Relaxed structures: TiSi3C4

In TiSi3C4, one Ti atom in 6 was replaced by V, Nb or Hf. All runs used one cell of 48 atoms, in which the atoms and the lattice relaxed.

TiSi3C4 (Amm2), relaxed in r2SCAN+D3(BJ)-ATM (our DFT code):
{"group": "Amm2", "cell": {"a": 3.125, "b": 6.299, "c": 8.897}, "sites": [["C", "2b", 0.5, 0, 0.5113], ["C", "2b", 0.5, 0, 0.9999], ["C", "4d", 0, 0.2387, 0.7449], ["Si", "2a", 0, 0, 0.8741], ["Si", "4e", 0.5, 0.2497, 0.6252], ["Ti", "2a", 0, 0, 0.3744]]}

TiSi3C4 (Amm2), relaxed in HSE06 (our DFT code):
{"group": "Amm2", "cell": {"a": 3.126, "b": 6.299, "c": 8.904}, "sites": [["C", "2b", 0.5, 0, 0.5107], ["C", "2b", 0.5, 0, 0.9999], ["C", "4d", 0, 0.2395, 0.7452], ["Si", "2a", 0, 0, 0.8741], ["Si", "4e", 0.5, 0.2497, 0.6252], ["Ti", "2a", 0, 0, 0.3746]]}

TiSi3C4 (Amm2), relaxed in PBE0-1/3 (our DFT code):
{"group": "Amm2", "cell": {"a": 3.12, "b": 6.283, "c": 8.885}, "sites": [["C", "2b", 0.5, 0, 0.5106], ["C", "2b", 0.5, 0, 0.9999], ["C", "4d", 0, 0.2397, 0.7452], ["Si", "2a", 0, 0, 0.8741], ["Si", "4e", 0.5, 0.2496, 0.6252], ["Ti", "2a", 0, 0, 0.3747]]}

V substituting for Ti in TiSi3C4 (Amm2), 1 in 6, spin-polarized, relaxed in r2SCAN (our DFT code):
{"group": "C2", "cell": {"a": 14.007, "b": 8.922, "c": 8.876, "beta": 108.06}, "sites": [["C", "4c", 0.0799, 0.5111, 0.9207], ["C", "4c", 0.0799, 0.7461, 0.1601], ["C", "4c", 0.08, 0.2451, 0.6594], ["C", "4c", 0.0834, 0.4997, 0.4165], ["C", "4c", 0.0834, 0.0113, 0.4159], ["C", "4c", 0.0835, 0.9994, 0.9164], ["C", "4c", 0.0853, 0.2456, 0.1699], ["C", "4c", 0.087, 0.7444, 0.6744], ["C", "4c", 0.2457, 0.2445, 0.4907], ["C", "4c", 0.2462, 0.7447, 0.9931], ["C", "4c", 0.249, 0.5107, 0.7516], ["C", "4c", 0.25, 0.9998, 0.7498], ["Si", "2a", 0, 0.8744, 0], ["Si", "2b", 0, 0.3741, 0.5], ["Si", "4c", 0.0003, 0.1252, 0.7504], ["Si", "4c", 0.0005, 0.6255, 0.2497], ["Si", "4c", 0.1659, 0.3741, 0.3316], ["Si", "4c", 0.1665, 0.1252, 0.5827], ["Si", "4c", 0.1665, 0.6257, 0.0843], ["Si", "4c", 0.1667, 0.8738, 0.8334], ["Si", "4c", 0.1668, 0.6248, 0.5841], ["Si", "4c", 0.1668, 0.1248, 0.0826], ["Ti", "2b", 0, 0.8745, 0.5], ["Ti", "4c", 0.165, 0.375, 0.8354], ["Ti", "4c", 0.1677, 0.8749, 0.3339], ["V", "2a", 0, 0.3742, 0]]}

V substituting for Ti in TiSi3C4 (Amm2), 1 in 6, spin-polarized, relaxed in PBEsol (our DFT code):
{"group": "C2", "cell": {"a": 13.977, "b": 8.891, "c": 8.861, "beta": 107.99}, "sites": [["C", "4c", 0.0784, 0.508, 0.9214], ["C", "4c", 0.0798, 0.7458, 0.1597], ["C", "4c", 0.0801, 0.2458, 0.6596], ["C", "4c", 0.0833, 0.0113, 0.4154], ["C", "4c", 0.0834, 0.9997, 0.9165], ["C", "4c", 0.0835, 0.4999, 0.4168], ["C", "4c", 0.0849, 0.2478, 0.1691], ["C", "4c", 0.0868, 0.7441, 0.6748], ["C", "4c", 0.2457, 0.7442, 0.9931], ["C", "4c", 0.2457, 0.2449, 0.4907], ["C", "4c", 0.2494, 0.5107, 0.7521], ["C", "4c", 0.2498, 0.9998, 0.7498], ["Si", "2a", 0, 0.8745, 0], ["Si", "2b", 0, 0.3744, 0.5], ["Si", "4c", 0.0008, 0.1255, 0.7509], ["Si", "4c", 0.0012, 0.6255, 0.2506], ["Si", "4c", 0.1664, 0.3749, 0.3324], ["Si", "4c", 0.1665, 0.8738, 0.8334], ["Si", "4c", 0.1666, 0.6251, 0.5838], ["Si", "4c", 0.1666, 0.125, 0.0817], ["Si", "4c", 0.1667, 0.6254, 0.0852], ["Si", "4c", 0.1667, 0.1255, 0.5831], ["Ti", "2b", 0, 0.8743, 0.5], ["Ti", "4c", 0.1654, 0.3747, 0.8356], ["Ti", "4c", 0.1677, 0.8746, 0.3336], ["V", "2a", 0, 0.3727, 0]]}

V substituting for Ti in TiSi3C4 (Amm2), 1 in 6, spin-polarized, relaxed in r2SCAN+D3(BJ)-ATM (our DFT code):
{"group": "C2", "cell": {"a": 13.972, "b": 8.9, "c": 8.854, "beta": 108.06}, "sites": [["C", "4c", 0.0798, 0.5111, 0.9207], ["C", "4c", 0.0799, 0.7461, 0.16], ["C", "4c", 0.08, 0.2451, 0.6594], ["C", "4c", 0.0834, 0.4997, 0.4165], ["C", "4c", 0.0834, 0.0114, 0.4159], ["C", "4c", 0.0835, 0.9994, 0.9164], ["C", "4c", 0.0853, 0.2456, 0.17], ["C", "4c", 0.087, 0.7443, 0.6744], ["C", "4c", 0.2457, 0.2445, 0.4907], ["C", "4c", 0.2461, 0.7447, 0.9931], ["C", "4c", 0.249, 0.5107, 0.7516], ["C", "4c", 0.25, 0.9998, 0.7498], ["Si", "2a", 0, 0.8745, 0], ["Si", "2b", 0, 0.3741, 0.5], ["Si", "4c", 0.0003, 0.1252, 0.7504], ["Si", "4c", 0.0005, 0.6255, 0.2498], ["Si", "4c", 0.1659, 0.3741, 0.3316], ["Si", "4c", 0.1665, 0.1252, 0.5827], ["Si", "4c", 0.1666, 0.6258, 0.0844], ["Si", "4c", 0.1667, 0.8739, 0.8334], ["Si", "4c", 0.1667, 0.6248, 0.5841], ["Si", "4c", 0.1668, 0.1248, 0.0825], ["Ti", "2b", 0, 0.8744, 0.5], ["Ti", "4c", 0.1649, 0.375, 0.8354], ["Ti", "4c", 0.1678, 0.8748, 0.3339], ["V", "2a", 0, 0.3742, 0]]}

V substituting for Ti in TiSi3C4 (Amm2), 1 in 6, spin-polarized, relaxed in HSE06 (our DFT code):
{"group": "C2", "cell": {"a": 13.979, "b": 8.909, "c": 8.859, "beta": 108.11}, "sites": [["C", "4c", 0.0801, 0.5107, 0.9198], ["C", "4c", 0.0802, 0.7463, 0.1605], ["C", "4c", 0.0802, 0.2454, 0.66], ["C", "4c", 0.0834, 0.0107, 0.4162], ["C", "4c", 0.0834, 0.4997, 0.4166], ["C", "4c", 0.0835, 0.9994, 0.9164], ["C", "4c", 0.085, 0.2454, 0.1697], ["C", "4c", 0.0868, 0.7447, 0.6738], ["C", "4c", 0.2459, 0.2448, 0.4913], ["C", "4c", 0.2465, 0.7449, 0.9936], ["C", "4c", 0.2492, 0.5102, 0.7515], ["C", "4c", 0.2499, 0.4997, 0.25], ["Si", "2a", 0, 0.8744, 0], ["Si", "2b", 0, 0.3742, 0.5], ["Si", "4c", 0.0003, 0.1251, 0.7504], ["Si", "4c", 0.0005, 0.6255, 0.2499], ["Si", "4c", 0.1658, 0.374, 0.3315], ["Si", "4c", 0.1664, 0.6254, 0.0839], ["Si", "4c", 0.1666, 0.1251, 0.5829], ["Si", "4c", 0.1666, 0.1249, 0.0825], ["Si", "4c", 0.1667, 0.8738, 0.8334], ["Si", "4c", 0.1668, 0.6248, 0.584], ["Ti", "2b", 0, 0.8746, 0.5], ["Ti", "4c", 0.1652, 0.3753, 0.8352], ["Ti", "4c", 0.1676, 0.875, 0.3339], ["V", "2a", 0, 0.3749, 0]]}

V substituting for Ti in TiSi3C4 (Amm2), 1 in 6, spin-polarized, relaxed in PBE0-1/3 (our DFT code):
{"group": "C2", "cell": {"a": 13.948, "b": 8.89, "c": 8.839, "beta": 108.13}, "sites": [["C", "4c", 0.0802, 0.5106, 0.9196], ["C", "4c", 0.0803, 0.7463, 0.1606], ["C", "4c", 0.0803, 0.2454, 0.6601], ["C", "4c", 0.0834, 0.0106, 0.4162], ["C", "4c", 0.0834, 0.4997, 0.4166], ["C", "4c", 0.0835, 0.9994, 0.9164], ["C", "4c", 0.0849, 0.2454, 0.1697], ["C", "4c", 0.0868, 0.7448, 0.6737], ["C", "4c", 0.246, 0.2449, 0.4915], ["C", "4c", 0.2465, 0.745, 0.9937], ["C", "4c", 0.2493, 0.5101, 0.7514], ["C", "4c", 0.2499, 0.4997, 0.2499], ["Si", "2a", 0, 0.8744, 0], ["Si", "2b", 0, 0.3741, 0.5], ["Si", "4c", 0.0002, 0.1251, 0.7503], ["Si", "4c", 0.0004, 0.6255, 0.2498], ["Si", "4c", 0.1658, 0.3739, 0.3315], ["Si", "4c", 0.1664, 0.6254, 0.0838], ["Si", "4c", 0.1666, 0.1251, 0.5828], ["Si", "4c", 0.1666, 0.125, 0.0826], ["Si", "4c", 0.1667, 0.8738, 0.8334], ["Si", "4c", 0.1668, 0.6248, 0.5841], ["Ti", "2b", 0, 0.8747, 0.5], ["Ti", "4c", 0.1653, 0.3753, 0.8351], ["Ti", "4c", 0.1676, 0.8751, 0.3339], ["V", "2a", 0, 0.3751, 0]]}

Nb substituting for Ti in TiSi3C4 (Amm2), 1 in 6, relaxed in r2SCAN (our DFT code):
{"group": "C2", "cell": {"a": 14.047, "b": 8.933, "c": 8.911, "beta": 107.92}, "sites": [["C", "4c", 0.0793, 0.245, 0.6586], ["C", "4c", 0.0794, 0.7451, 0.1588], ["C", "4c", 0.0832, 0.5129, 0.9168], ["C", "4c", 0.0833, 0.0001, 0.9166], ["C", "4c", 0.0834, 0.5003, 0.4168], ["C", "4c", 0.0834, 0.0107, 0.4173], ["C", "4c", 0.0875, 0.7449, 0.6747], ["C", "4c", 0.089, 0.2432, 0.1781], ["C", "4c", 0.2461, 0.745, 0.9921], ["C", "4c", 0.2464, 0.2447, 0.4927], ["C", "4c", 0.2498, 0.5109, 0.7496], ["C", "4c", 0.2499, 0.0002, 0.7498], ["Nb", "2a", 0, 0.3715, 0], ["Si", "2a", 0, 0.8739, 0], ["Si", "2b", 0, 0.3739, 0.5], ["Si", "4c", 0.0002, 0.1238, 0.7474], ["Si", "4c", 0.0005, 0.6274, 0.2514], ["Si", "4c", 0.1663, 0.1257, 0.5827], ["Si", "4c", 0.1667, 0.8737, 0.8332], ["Si", "4c", 0.1669, 0.6257, 0.5839], ["Si", "4c", 0.1674, 0.6274, 0.0848], ["Si", "4c", 0.1681, 0.3747, 0.3362], ["Si", "4c", 0.1682, 0.1237, 0.0838], ["Ti", "2b", 0, 0.8738, 0.5], ["Ti", "4c", 0.1666, 0.8744, 0.3334], ["Ti", "4c", 0.167, 0.3738, 0.8324]]}

Nb substituting for Ti in TiSi3C4 (Amm2), 1 in 6, relaxed in PBEsol (our DFT code):
{"group": "C2", "cell": {"a": 14.015, "b": 8.921, "c": 8.891, "beta": 107.88}, "sites": [["C", "4c", 0.0795, 0.2453, 0.659], ["C", "4c", 0.0795, 0.7454, 0.1591], ["C", "4c", 0.0831, 0.5128, 0.9168], ["C", "4c", 0.0833, 0, 0.9166], ["C", "4c", 0.0834, 0.5002, 0.4169], ["C", "4c", 0.0835, 0.0104, 0.4174], ["C", "4c", 0.0874, 0.7452, 0.6744], ["C", "4c", 0.089, 0.2432, 0.178], ["C", "4c", 0.2464, 0.7453, 0.9924], ["C", "4c", 0.2466, 0.2448, 0.4931], ["C", "4c", 0.2497, 0.5104, 0.7496], ["C", "4c", 0.2499, 0.0001, 0.7498], ["Nb", "2a", 0, 0.3714, 0], ["Si", "2a", 0, 0.8741, 0], ["Si", "2b", 0, 0.3741, 0.5], ["Si", "4c", 0.0005, 0.1237, 0.7481], ["Si", "4c", 0.0009, 0.6274, 0.2521], ["Si", "4c", 0.1666, 0.6256, 0.5833], ["Si", "4c", 0.1666, 0.1256, 0.5833], ["Si", "4c", 0.1667, 0.8739, 0.8332], ["Si", "4c", 0.1677, 0.6273, 0.0854], ["Si", "4c", 0.1679, 0.1236, 0.0832], ["Si", "4c", 0.1681, 0.3749, 0.3362], ["Ti", "2b", 0, 0.8737, 0.5], ["Ti", "4c", 0.1666, 0.8742, 0.3334], ["Ti", "4c", 0.1669, 0.3738, 0.8326]]}

Nb substituting for Ti in TiSi3C4 (Amm2), 1 in 6, relaxed in r2SCAN+D3(BJ)-ATM (our DFT code):
{"group": "C2", "cell": {"a": 14.012, "b": 8.91, "c": 8.889, "beta": 107.92}, "sites": [["C", "4c", 0.0793, 0.245, 0.6585], ["C", "4c", 0.0793, 0.7451, 0.1587], ["C", "4c", 0.0833, 0.513, 0.9168], ["C", "4c", 0.0833, 0.0002, 0.9166], ["C", "4c", 0.0834, 0.5003, 0.4168], ["C", "4c", 0.0834, 0.0108, 0.4173], ["C", "4c", 0.0875, 0.7449, 0.6748], ["C", "4c", 0.0891, 0.2431, 0.1783], ["C", "4c", 0.2461, 0.745, 0.992], ["C", "4c", 0.2464, 0.2446, 0.4927], ["C", "4c", 0.2498, 0.5109, 0.7496], ["C", "4c", 0.2499, 0.0002, 0.7498], ["Nb", "2a", 0, 0.3714, 0], ["Si", "2a", 0, 0.8739, 0], ["Si", "2b", 0, 0.3739, 0.5], ["Si", "4c", 0.0002, 0.1238, 0.7475], ["Si", "4c", 0.0006, 0.6274, 0.2515], ["Si", "4c", 0.1664, 0.1257, 0.5827], ["Si", "4c", 0.1667, 0.8738, 0.8332], ["Si", "4c", 0.1669, 0.6257, 0.5838], ["Si", "4c", 0.1674, 0.6274, 0.0848], ["Si", "4c", 0.1681, 0.3748, 0.3362], ["Si", "4c", 0.1682, 0.1237, 0.0838], ["Ti", "2b", 0, 0.8737, 0.5], ["Ti", "4c", 0.1666, 0.8743, 0.3334], ["Ti", "4c", 0.167, 0.3737, 0.8324]]}

Nb substituting for Ti in TiSi3C4 (Amm2), 1 in 6, relaxed in HSE06 (our DFT code) (doubtful: a missing or small moment may come from starting with too little spin, or none):
{"group": "C2", "cell": {"a": 14.04, "b": 8.893, "c": 8.891, "beta": 107.88}, "sites": [["C", "4c", 0.0794, 0.7454, 0.1593], ["C", "4c", 0.0795, 0.2453, 0.6591], ["C", "4c", 0.0831, 0.5121, 0.9179], ["C", "4c", 0.0833, 0.0101, 0.4175], ["C", "4c", 0.0833, 0.0002, 0.9165], ["C", "4c", 0.0834, 0.5002, 0.4167], ["C", "4c", 0.0872, 0.7446, 0.6742], ["C", "4c", 0.0889, 0.2432, 0.1777], ["C", "4c", 0.2464, 0.7453, 0.9927], ["C", "4c", 0.2465, 0.2448, 0.4934], ["C", "4c", 0.2498, 0.0002, 0.7497], ["C", "4c", 0.2499, 0.5105, 0.7497], ["Nb", "2a", 0, 0.3704, 0], ["Si", "2a", 0, 0.8738, 0], ["Si", "2b", 0, 0.3737, 0.5], ["Si", "4c", 0.0003, 0.1237, 0.7475], ["Si", "4c", 0.0006, 0.627, 0.2512], ["Si", "4c", 0.1664, 0.1261, 0.5832], ["Si", "4c", 0.1666, 0.8734, 0.8332], ["Si", "4c", 0.1668, 0.6257, 0.5834], ["Si", "4c", 0.1677, 0.6278, 0.0855], ["Si", "4c", 0.1681, 0.1238, 0.0832], ["Si", "4c", 0.1682, 0.3746, 0.3363], ["Ti", "2b", 0, 0.8738, 0.5], ["Ti", "4c", 0.1666, 0.8749, 0.3334], ["Ti", "4c", 0.1671, 0.3751, 0.8326]]}

Hf substituting for Ti in TiSi3C4 (Amm2), 1 in 6, relaxed in r2SCAN (VASP):
{"group": "C2", "cell": {"a": 14.073, "b": 8.949, "c": 8.924, "beta": 108.0}, "sites": [["C", "4c", 0.079, 0.2443, 0.6588], ["C", "4c", 0.0793, 0.7441, 0.1586], ["C", "4c", 0.0833, 0.4998, 0.4166], ["C", "4c", 0.0834, 0, 0.9168], ["C", "4c", 0.0837, 0.0104, 0.4186], ["C", "4c", 0.0877, 0.7462, 0.673], ["C", "4c", 0.0884, 0.5171, 0.9116], ["C", "4c", 0.09, 0.2401, 0.181], ["C", "4c", 0.2469, 0.2447, 0.4946], ["C", "4c", 0.2476, 0.7463, 0.9922], ["C", "4c", 0.2497, 0.0107, 0.2526], ["C", "4c", 0.2499, 0.5, 0.2498], ["Hf", "2a", 0, 0.3759, 0], ["Si", "2a", 0, 0.8738, 0], ["Si", "2b", 0, 0.3738, 0.5], ["Si", "4c", 0.0007, 0.1235, 0.2526], ["Si", "4c", 0.0009, 0.6269, 0.7486], ["Si", "4c", 0.1666, 0.125, 0.5836], ["Si", "4c", 0.1669, 0.6255, 0.5828], ["Si", "4c", 0.167, 0.8742, 0.8332], ["Si", "4c", 0.1677, 0.124, 0.0856], ["Si", "4c", 0.1677, 0.3732, 0.3355], ["Si", "4c", 0.1678, 0.6271, 0.0827], ["Ti", "2b", 0, 0.8743, 0.5], ["Ti", "4c", 0.1657, 0.8738, 0.3332], ["Ti", "4c", 0.1678, 0.3744, 0.8306]]}
